Relaxed structures: HfTi2O6

In HfTi2O6, every Ti atom was replaced by V or Nb. Each began in the structure of HfTi2O6, and the atoms and the lattice relaxed within its symmetry.

HfTi2O6 (C2), relaxed in PBE (Quantum ESPRESSO):
{"group": "C2", "cell": {"a": 10.358, "b": 5.794, "c": 6.461, "beta": 90.62}, "sites": [["Hf", "2a", 0, 0.5124, 0], ["O", "4c", 0.1083, 0.3212, 0.1806], ["O", "4c", 0.114, 0.701, 0.8302], ["O", "4c", 0.2186, 0.9773, 0.4793], ["Ti", "4c", 0.2483, 0.2443, 0.3377]]}
